Computed properties of Ga2MnSi (Fm-3m)

This crystal was built from Ni2MnSn (Fm-3m) by replacing Sn by Si, then replacing Ni by Ga.

VASP relaxed the cell in PBEsol, with PBE PAW potentials (Si, Mn_pv, Ga_d), a 500 eV cutoff, Gaussian smearing of 0.1 eV. A copy was also relaxed with the machine-learned potential PET-OMat-S and PBE (GPAW).

Computing times, on virtual CPUs of a shared server
Method | k-points | One run
PBEsol (VASP) | 11×11×11 | not given
PBE (GPAW) | 11×11×11 | 1.7 min on 2 CPUs
PET-OMat-S | n/a | under 1 s on 1 CPU
One run is the wall time to compute the 4-atom cell from scratch, at fixed geometry with those k-points, plus any analysis of its bands, orbitals and charges, which differs between methods.

A machine-learned potential finds that this structure, once disturbed, distorts and gains at least 327 meV per atom. The density of states is a broadened average over interpolated bands, and can be 20% or more from the value at the Fermi level itself. PBEsol: This metal's shear constants change too much with the k-mesh or smearing to give. The formation energy's elemental references include antiferromagnetic fcc Mn. Bulk Ga2MnSi was computed with parallel spins. At its relaxed geometry under PBEsol, the lower of two antiparallel starts ends about 105 meV per magnetic atom lower, so the moment, gap and stability given are not the ground state's.

The crystal is cubic (Fm-3m). Its primitive cell in fractional coordinates:
a, b, c = 4.417, 4.417, 4.417 Å; α, β, γ = 60°, 60°, 60°
Mn 0 0 0
Ga 0.75 0.75 0.75
Ga 0.25 0.25 0.25
Si 0.5 0.5 0.5

At 0 K, PBEsol finds it unstable in this magnetic order. In PBEsol it is unstable against its elements.

Formation energy (eV/atom): PBEsol gives 0.339, PET-OMat-S gives 0.325, PBE gives 0.355
Spin moment per atom (μB): PBEsol gives 0.83, PBE gives 0.89
Volume per atom (Å³): PBEsol gives 15.23, PET-OMat-S gives 16.42, PBE gives 16.37
Density of states at E_F (states/eV per atom): PBEsol gives 0.83, PBE gives 0.76
Highest phonon at Γ (cm⁻¹): PBEsol gives 175, PET-OMat-S gives 159

It has no band gap in PBEsol, and the states at the Fermi level are mainly Mn d.